Crystal record: Li4Ba2SrCaP4 (C2/m)

Li4Ba2SrCaP4 was derived from Li2BaCaP2 (P-3m1) by replacing 50% of the Ca by Sr in an ordered pattern.

How was it computed?
The geometry is from PBEsol (VASP, 520 eV cutoff) under symmetry constraints. Single-point runs followed with the hybrid HSE06 (Quantum ESPRESSO). Values from the machine-learned potential SevenNet-0 follow a separate relaxation.

Computing times, on virtual CPUs of a shared Intel Xeon server
Method | k-points | One run
PBEsol (VASP) | 6×6×6 | not given
r2SCAN (GPAW) | 6×6×6 | 11 min on 8 CPUs
HSE06 (Quantum ESPRESSO) | 3×3×3 | not given
SevenNet-0 | n/a | under 1 s on 1 CPU
One run is the wall time to compute the 12-atom cell from scratch, at fixed geometry with those k-points, plus any analysis of its bands, orbitals and charges, which differs between methods.

The formation energy's elemental references include orthorhombic P.

Where are the atoms?
data_Li4Ba2SrCaP4
_symmetry_space_group_name_H-M 'C2/m'
_symmetry_Int_Tables_number 12
_cell_length_a 17.622
_cell_length_b 4.4
_cell_length_c 7.63
_cell_angle_alpha 90
_cell_angle_beta 115.63
_cell_angle_gamma 90
loop_
_atom_site_label
_atom_site_fract_x
_atom_site_fract_y
_atom_site_fract_z
Li1 0.1011 0 0.4368
Li2 0.3965 0 0.0665
P1 0.1121 0 0.7748
P2 0.6141 0 0.2844
Sr1 0 0 0
Ca1 0 0.5 0.5
Ba1 0.251 0 0.2531

What is known of its stability?
At 0 K, PBEsol in the program GPAW finds no imaginary vibration at the zone centre. Its PBEsol energy of mixing from Li2BaCaP2 and Li2BaSrP2 in the P-3m1 structure is +8 meV/atom.

What does the calculation predict?
Property | PBEsol | HSE06 | SevenNet-0
Band gap (eV) | 0.73 | 1.46 | n/a
Formation energy (eV/atom) | −0.983 | n/a | −0.973
Volume per atom (Å³) | 22.23 | n/a | 23.18
Bulk modulus (GPa) | 46 | n/a | 45
Shear modulus (GPa) | 33 | n/a | 20
Debye temperature from elasticity (K) | 364 | n/a | 284

In PBEsol the gap is indirect; the valence edge is mainly P p. The hybrid DD-PBE0 in the program VASP has no result, as it needs a permittivity, and no sound one was reached.